Relaxed structures: InGa5P3As3

One point defect at a time was put into InGa5P3As3: Ga vacancy (site 5 of 5); Li interstitial. The perfect cell has 36 atoms. Its lattice was held, and the atoms relaxed.

InGa5P3As3 (P3m1), relaxed in r2SCAN+D3(BJ):
{"group": "P3m1", "cell": {"a": 3.944, "c": 19.635}, "sites": [["As", "1b", "1/3", "2/3", 0.7955], ["As", "1c", "2/3", "1/3", 0.2797], ["As", "1c", "2/3", "1/3", 0.6282], ["Ga", "1b", "1/3", "2/3", 0.671], ["Ga", "1b", "1/3", "2/3", 0.9974], ["Ga", "1c", "2/3", "1/3", 0.1559], ["Ga", "1c", "2/3", "1/3", 0.5033], ["Ga", "1c", "2/3", "1/3", 0.8386], ["In", "1b", "1/3", "2/3", 0.336], ["P", "1b", "1/3", "2/3", 0.118], ["P", "1b", "1/3", "2/3", 0.4653], ["P", "1c", "2/3", "1/3", 0.9589]]}

A neutral Ga vacancy (site 5 of 5) in InGa5P3As3 (P3m1), 36-atom cell, relaxed in r2SCAN:
{"group": "P31m", "cell": {"a": 6.866, "c": 19.721}, "sites": [["As", "1a", 0, 0, 0.3717], ["As", "1a", 0, 0, 0.7208], ["As", "2b", "1/3", "2/3", 0.3686], ["As", "2b", "1/3", "2/3", 0.7215], ["As", "3c", 0, 0.3017, 0.2006], ["Ga", "1a", 0, 0, 0.4958], ["Ga", "1a", 0, 0, 0.8463], ["Ga", "2b", "1/3", "2/3", 0.164], ["Ga", "2b", "1/3", "2/3", 0.494], ["Ga", "2b", "1/3", "2/3", 0.847], ["Ga", "3c", 0, 0.3275, 0.0068], ["Ga", "3c", 0, 0.3306, 0.3244], ["In", "3c", 0, 0.334, 0.6632], ["P", "1a", 0, 0, 0.0467], ["P", "2b", "1/3", "2/3", 0.0427], ["P", "3c", 0, 0.3326, 0.8839], ["P", "3c", 0, 0.3343, 0.5337]]}

A neutral Ga vacancy (site 5 of 5) in InGa5P3As3 (P3m1), 36-atom cell, relaxed in PBEsol:
{"group": "P31m", "cell": {"a": 6.848, "c": 19.667}, "sites": [["As", "1a", 0, 0, 0.3717], ["As", "1a", 0, 0, 0.7208], ["As", "2b", "1/3", "2/3", 0.3673], ["As", "2b", "1/3", "2/3", 0.7221], ["As", "3c", 0, 0.29, 0.1989], ["Ga", "1a", 0, 0, 0.496], ["Ga", "1a", 0, 0, 0.8468], ["Ga", "2b", "1/3", "2/3", 0.165], ["Ga", "2b", "1/3", "2/3", 0.4931], ["Ga", "2b", "1/3", "2/3", 0.8482], ["Ga", "3c", 0, 0.3258, 0.0079], ["Ga", "3c", 0, 0.3293, 0.323], ["In", "3c", 0, 0.3346, 0.6626], ["P", "1a", 0, 0, 0.0508], ["P", "2b", "1/3", "2/3", 0.0432], ["P", "3c", 0, 0.3321, 0.8847], ["P", "3c", 0, 0.3348, 0.5332]]}

A neutral Ga vacancy (site 5 of 5) in InGa5P3As3 (P3m1), 36-atom cell, relaxed in r2SCAN+D3(BJ):
{"group": "P31m", "cell": {"a": 6.832, "c": 19.635}, "sites": [["As", "1a", 0, 0, 0.3718], ["As", "1a", 0, 0, 0.7209], ["As", "2b", "1/3", "2/3", 0.3682], ["As", "2b", "1/3", "2/3", 0.7219], ["As", "3c", 0, 0.2984, 0.2002], ["Ga", "1a", 0, 0, 0.4959], ["Ga", "1a", 0, 0, 0.8464], ["Ga", "2b", "1/3", "2/3", 0.1642], ["Ga", "2b", "1/3", "2/3", 0.4936], ["Ga", "2b", "1/3", "2/3", 0.8474], ["Ga", "3c", 0, 0.327, 0.0071], ["Ga", "3c", 0, 0.3301, 0.324], ["In", "3c", 0, 0.3343, 0.663], ["P", "1a", 0, 0, 0.0479], ["P", "2b", "1/3", "2/3", 0.0428], ["P", "3c", 0, 0.3324, 0.8841], ["P", "3c", 0, 0.3345, 0.5335]]}

A neutral Li interstitial in InGa5P3As3 (P3m1), 36-atom cell, relaxed in r2SCAN:
{"group": "P31m", "cell": {"a": 6.866, "c": 19.721}, "sites": [["As", "1a", 0, 0, 0.2032], ["As", "2b", "1/3", "2/3", 0.2026], ["As", "3c", 0, 0.6649, 0.3685], ["As", "3c", 0, 0.673, 0.7183], ["Ga", "1a", 0, 0, 0.0081], ["Ga", "1a", 0, 0, 0.3277], ["Ga", "2b", "1/3", "2/3", 0.0032], ["Ga", "2b", "1/3", "2/3", 0.3263], ["Ga", "3c", 0, 0.6603, 0.4926], ["Ga", "3c", 0, 0.6619, 0.8465], ["Ga", "3c", 0, 0.6664, 0.1607], ["In", "1a", 0, 0, 0.6473], ["In", "2b", "1/3", "2/3", 0.6623], ["Li", "1a", 0, 0, 0.7731], ["P", "1a", 0, 0, 0.523], ["P", "1a", 0, 0, 0.8877], ["P", "2b", "1/3", "2/3", 0.5327], ["P", "2b", "1/3", "2/3", 0.8822], ["P", "3c", 0, 0.6652, 0.0407]]}

A neutral Li interstitial in InGa5P3As3 (P3m1), 36-atom cell, relaxed in PBEsol:
{"group": "P31m", "cell": {"a": 6.848, "c": 19.667}, "sites": [["As", "1a", 0, 0, 0.2031], ["As", "2b", "1/3", "2/3", 0.2026], ["As", "3c", 0, 0.6648, 0.3687], ["As", "3c", 0, 0.6732, 0.7183], ["Ga", "1a", 0, 0, 0.0086], ["Ga", "1a", 0, 0, 0.3279], ["Ga", "2b", "1/3", "2/3", 0.003], ["Ga", "2b", "1/3", "2/3", 0.3264], ["Ga", "3c", 0, 0.66, 0.493], ["Ga", "3c", 0, 0.6627, 0.8465], ["Ga", "3c", 0, 0.6664, 0.1605], ["In", "1a", 0, 0, 0.647], ["In", "2b", "1/3", "2/3", 0.6622], ["Li", "1a", 0, 0, 0.7731], ["P", "1a", 0, 0, 0.5225], ["P", "1a", 0, 0, 0.8881], ["P", "2b", "1/3", "2/3", 0.533], ["P", "2b", "1/3", "2/3", 0.882], ["P", "3c", 0, 0.6648, 0.0404]]}

A neutral Li interstitial in InGa5P3As3 (P3m1), 36-atom cell, relaxed in r2SCAN+D3(BJ):
{"group": "P31m", "cell": {"a": 6.832, "c": 19.635}, "sites": [["As", "1a", 0, 0, 0.203], ["As", "2b", "1/3", "2/3", 0.2025], ["As", "3c", 0, 0.6648, 0.3686], ["As", "3c", 0, 0.673, 0.7187], ["Ga", "1a", 0, 0, 0.0082], ["Ga", "1a", 0, 0, 0.3274], ["Ga", "2b", "1/3", "2/3", 0.003], ["Ga", "2b", "1/3", "2/3", 0.3261], ["Ga", "3c", 0, 0.6602, 0.4927], ["Ga", "3c", 0, 0.6622, 0.8466], ["Ga", "3c", 0, 0.6664, 0.1605], ["In", "1a", 0, 0, 0.6474], ["In", "2b", "1/3", "2/3", 0.6623], ["Li", "1a", 0, 0, 0.7732], ["P", "1a", 0, 0, 0.523], ["P", "1a", 0, 0, 0.8879], ["P", "2b", "1/3", "2/3", 0.5329], ["P", "2b", "1/3", "2/3", 0.8822], ["P", "3c", 0, 0.665, 0.0405]]}
